Relaxed structures: Nb8Ru

The outermost plane of Nb on both faces of a (101) film of Nb8Ru was replaced by Zr, Hf or Ta. The film has 27 atoms in its cell. They relaxed, at the in-plane lattice that an earlier step gave it.

A (101) film of Nb8Ru, about 9 Å thick ({310} on the underlying cubic axes), relaxed in PBEsol:
27
Lattice="7.0551 0 0 -0.3711 7.0453 0 0 0 21.2102" pbc="T T F"
Nb 1.705 0.549 6.69
Nb 4.211 2.698 6.666
Nb 6.226 5.314 6.69
Nb 1.553 3.014 7.486
Nb 3.756 5.336 7.486
Ru 6.397 0.624 7.64
Nb 1.123 5.628 8.485
Nb 3.753 0.933 8.561
Nb 5.95 3.249 8.561
Nb 3.359 3.507 9.54
Nb 1.065 1.169 9.579
Nb 5.572 5.92 9.579
Ru 5.571 1.408 10.605
Nb 0.734 3.747 10.605
Nb 2.981 6.115 10.605
Nb 3.022 1.647 11.632
Nb 5.198 3.941 11.632
Nb 0.357 6.355 11.67
Nb 0.334 1.884 12.649
Nb 4.821 6.613 12.649
Nb 2.593 4.233 12.725
Ru 4.745 2.192 13.57
Nb -0.04 4.526 13.724
Nb 2.163 6.847 13.724
Nb 6.931 0.118 14.544
Nb 2.382 2.268 14.52
Nb 4.545 4.547 14.52

A (101) film of Nb8Ru, about 9 Å thick ({310} on the underlying cubic axes), relaxed in r2SCAN:
27
Lattice="7.0551 0 0 -0.3711 7.0453 0 0 0 21.2102" pbc="T T F"
Nb 1.696 0.566 6.624
Nb 4.23 2.68 6.594
Nb 6.208 5.322 6.624
Nb 1.542 3.022 7.422
Nb 3.748 5.346 7.422
Ru 6.389 0.632 7.598
Nb 1.118 5.633 8.44
Nb 3.742 0.941 8.532
Nb 5.941 3.259 8.532
Nb 3.351 3.514 9.514
Nb 1.06 1.171 9.563
Nb 5.57 5.926 9.563
Ru 5.571 1.408 10.605
Nb 0.737 3.75 10.605
Nb 2.978 6.112 10.605
Nb 3.027 1.645 11.648
Nb 5.2 3.936 11.648
Nb 0.365 6.347 11.697
Nb 0.345 1.875 12.679
Nb 4.83 6.603 12.679
Nb 2.598 4.229 12.771
Ru 4.753 2.184 13.613
Nb -0.032 4.515 13.788
Nb 2.173 6.84 13.788
Nb 6.912 0.136 14.616
Nb 2.391 2.25 14.586
Nb 4.563 4.54 14.586

A (101) film of Nb8Ru, about 9 Å thick ({310} on the underlying cubic axes), with Zr for the outermost Nb, relaxed in PBEsol:
27
Lattice="7.0551 0 0 -0.3711 7.0453 0 0 0 20.8789" pbc="T T F"
Zr 4.242 2.668 6.312
Zr 1.676 0.561 6.36
Zr 6.212 5.342 6.36
Nb 1.508 3.11 7.364
Nb 3.657 5.375 7.364
Ru 6.355 0.664 7.549
Nb 3.732 0.924 8.398
Nb 5.958 3.27 8.398
Nb 1.118 5.633 8.365
Nb 3.367 3.499 9.349
Nb 1.086 1.151 9.404
Nb 5.592 5.9 9.404
Ru 5.571 1.408 10.439
Nb 0.73 3.742 10.439
Nb 2.985 6.119 10.439
Nb 3.001 1.665 11.474
Nb 5.179 3.961 11.474
Nb 0.349 6.363 11.53
Nb 0.354 1.892 12.481
Nb 2.598 4.229 12.514
Nb 4.813 6.592 12.481
Ru 4.787 2.152 13.33
Nb 0.058 4.486 13.515
Nb 2.207 6.751 13.515
Zr 2.411 2.255 14.519
Zr 4.559 4.519 14.519
Zr 6.899 0.148 14.567

A (101) film of Nb8Ru, about 9 Å thick ({310} on the underlying cubic axes), with Zr for the outermost Nb, relaxed in r2SCAN:
27
Lattice="7.0551 0 0 -0.3711 7.0453 0 0 0 20.8789" pbc="T T F"
Zr 4.209 2.7 6.217
Zr 1.65 0.592 6.285
Zr 6.18 5.366 6.285
Nb 1.473 3.15 7.295
Nb 3.616 5.408 7.295
Ru 6.331 0.687 7.505
Nb 1.099 5.651 8.334
Nb 3.718 0.943 8.357
Nb 5.938 3.283 8.357
Nb 3.35 3.515 9.332
Nb 1.07 1.164 9.388
Nb 5.578 5.916 9.388
Ru 5.571 1.408 10.439
Nb 0.73 3.742 10.439
Nb 2.985 6.119 10.439
Nb 3.017 1.652 11.491
Nb 5.193 3.946 11.491
Nb 0.366 6.346 11.547
Nb 0.368 1.873 12.522
Nb 2.616 4.211 12.545
Nb 4.833 6.579 12.522
Ru 4.811 2.129 13.374
Nb 0.1 4.453 13.584
Nb 2.242 6.712 13.584
Zr 2.436 2.225 14.594
Zr 4.591 4.495 14.594
Zr 6.933 0.116 14.662

A (101) film of Nb8Ru, about 9 Å thick ({310} on the underlying cubic axes), with Hf for the outermost Nb, relaxed in PBEsol:
27
Lattice="7.0551 0 0 -0.3711 7.0453 0 0 0 20.8789" pbc="T T F"
Hf 4.206 2.703 6.325
Hf 1.703 0.536 6.403
Hf 6.238 5.317 6.403
Nb 1.512 3.121 7.361
Nb 3.647 5.372 7.361
Ru 6.366 0.654 7.521
Nb 3.734 0.927 8.4
Nb 5.955 3.268 8.4
Nb 1.117 5.634 8.393
Nb 3.371 3.495 9.348
Nb 1.082 1.156 9.399
Nb 5.587 5.904 9.399
Ru 5.571 1.408 10.439
Nb 0.73 3.742 10.439
Nb 2.986 6.12 10.439
Nb 3.005 1.66 11.48
Nb 5.184 3.957 11.48
Nb 0.344 6.367 11.531
Nb 0.353 1.889 12.479
Nb 2.599 4.228 12.486
Nb 4.816 6.594 12.479
Ru 4.776 2.162 13.358
Nb 0.069 4.49 13.518
Nb 2.204 6.741 13.518
Hf 2.384 2.28 14.475
Hf 4.532 4.545 14.475
Hf 6.936 0.113 14.554

A (101) film of Nb8Ru, about 9 Å thick ({310} on the underlying cubic axes), with Hf for the outermost Nb, relaxed in r2SCAN:
27
Lattice="7.0551 0 0 -0.3711 7.0453 0 0 0 20.8789" pbc="T T F"
Hf 4.174 2.733 6.242
Hf 1.679 0.562 6.34
Hf 6.211 5.339 6.34
Nb 1.476 3.163 7.287
Nb 3.603 5.405 7.287
Ru 6.345 0.674 7.473
Nb 3.72 0.945 8.358
Nb 5.936 3.281 8.358
Nb 1.096 5.654 8.37
Nb 3.356 3.509 9.331
Nb 1.065 1.172 9.381
Nb 5.57 5.92 9.381
Ru 5.571 1.408 10.439
Nb 0.732 3.744 10.439
Nb 2.984 6.117 10.439
Nb 3.021 1.645 11.498
Nb 5.201 3.942 11.498
Nb 0.359 6.352 11.548
Nb 0.367 1.871 12.521
Nb 2.62 4.208 12.509
Nb 4.835 6.581 12.521
Ru 4.797 2.142 13.406
Nb 0.113 4.457 13.592
Nb 2.239 6.698 13.592
Hf 2.407 2.254 14.539
Hf 4.56 4.523 14.539
Hf 6.967 0.083 14.637

A (101) film of Nb8Ru, about 9 Å thick ({310} on the underlying cubic axes), with Ta for the outermost Nb, relaxed in PBEsol:
27
Lattice="7.0551 0 0 -0.3711 7.0453 0 0 0 20.8789" pbc="T T F"
Ta 1.721 0.527 6.54
Ta 4.186 2.722 6.495
Ta 6.248 5.299 6.54
Nb 1.541 3.038 7.315
Nb 3.731 5.346 7.315
Ru 6.404 0.618 7.439
Nb 1.122 5.629 8.348
Nb 3.747 0.936 8.394
Nb 5.946 3.254 8.394
Nb 1.058 1.173 9.402
Nb 3.359 3.506 9.365
Nb 5.568 5.927 9.402
Ru 5.571 1.408 10.439
Nb 0.732 3.744 10.439
Nb 2.984 6.118 10.439
Nb 3.028 1.643 11.477
Nb 5.202 3.935 11.477
Nb 0.356 6.355 11.514
Nb 0.339 1.88 12.485
Nb 2.594 4.233 12.531
Nb 4.824 6.607 12.485
Ru 4.738 2.198 13.44
Nb -0.015 4.515 13.564
Nb 2.174 6.823 13.564
Ta 2.366 2.289 14.339
Ta 4.522 4.562 14.339
Ta 6.956 0.094 14.383

A (101) film of Nb8Ru, about 9 Å thick ({310} on the underlying cubic axes), with Ta for the outermost Nb, relaxed in r2SCAN:
27
Lattice="7.0551 0 0 -0.3711 7.0453 0 0 0 20.8789" pbc="T T F"
Ta 4.194 2.715 6.429
Ta 1.713 0.537 6.48
Ta 6.237 5.306 6.48
Nb 1.531 3.047 7.249
Nb 3.722 5.356 7.249
Ru 6.399 0.623 7.39
Nb 1.115 5.636 8.308
Nb 3.737 0.946 8.361
Nb 5.935 3.264 8.361
Nb 3.351 3.514 9.341
Nb 1.052 1.176 9.385
Nb 5.565 5.933 9.385
Ru 5.571 1.408 10.439
Nb 0.734 3.747 10.439
Nb 2.981 6.115 10.439
Nb 3.034 1.64 11.494
Nb 5.206 3.929 11.494
Nb 0.364 6.348 11.538
Nb 0.35 1.87 12.518
Nb 4.835 6.597 12.518
Nb 2.601 4.226 12.571
Ru 4.743 2.194 13.489
Nb -0.006 4.505 13.63
Nb 2.185 6.815 13.63
Ta 2.374 2.279 14.399
Ta 4.533 4.555 14.399
Ta 6.948 0.102 14.45
